Orthorhombic Mg5Sc3 from first principles

The starting structure is a calculated one from the Alexandria database (agm003264744).

Structure relaxed by PBEsol in our DFT code. Relaxed separately: the hybrid HSE06 (our DFT code), the machine-learned potential PET-OMAD-S and r2SCAN (our DFT code).

Computing times, on virtual CPUs of a shared AMD EPYC server
Method | k-points | One run
PBEsol (our DFT code) | 7×7×8 | 48 s on 1 CPU
TM (VASP) | 7×7×8 | not given
r2SCAN (our DFT code) | 7×7×8 | 45 s on 1 CPU
HSE06 (our DFT code) | 6×6×7 | 45 s on 6 CPUs
PET-OMAD-S | n/a | under 1 s on 1 CPU
One run is the wall time to compute the 8-atom cell from scratch, at fixed geometry with those k-points, plus any analysis of its bands, orbitals and charges, which differs between methods.

HSE06 tends to make a metal's bands too wide and its moments too large, so a GGA is often nearer to measurement. The density of states is a broadened average over interpolated bands, and can be 20% or more from the value at the Fermi level itself.

Orthorhombic, Cmmm (No. 65), with a = 7.291 Å, b = 9.967 Å, c = 4.951 Å
Mg 2b (0, 1/2, 0), 4e (1/4, 1/4, 0), 4h (0.248, 0, 1/2)
Sc 2a (0, 0, 0), 4j (0, 0.254, 1/2)

Property | PBEsol | HSE06 | PET-OMAD-S | r2SCAN
Formation energy (eV/atom) | −0.028 | −0.041 | −0.017 | −0.047
Volume per atom (Å³) | 22.49 | 23.11 | 22.50 | 23.03
Bulk modulus (GPa) | 48 | 48 | 44 | 49
Density of states at E_F (states/eV per atom) | 0.89 | 0.57 | n/a | 0.79
Shear modulus (GPa) | 27 | 31 | 20 | 30
Debye temperature from elasticity (K) | 398 | 423 | 341 | 417
Highest phonon at Γ (cm⁻¹) | 266 | n/a | 259 | 271

It has no band gap in PBEsol, and the states at the Fermi level are mainly Sc d. It has none in HSE06 either.

At 0 K, PBEsol finds no imaginary vibration at the zone centre, though PET-OMAD-S finds a vibration that is very soft or unstable.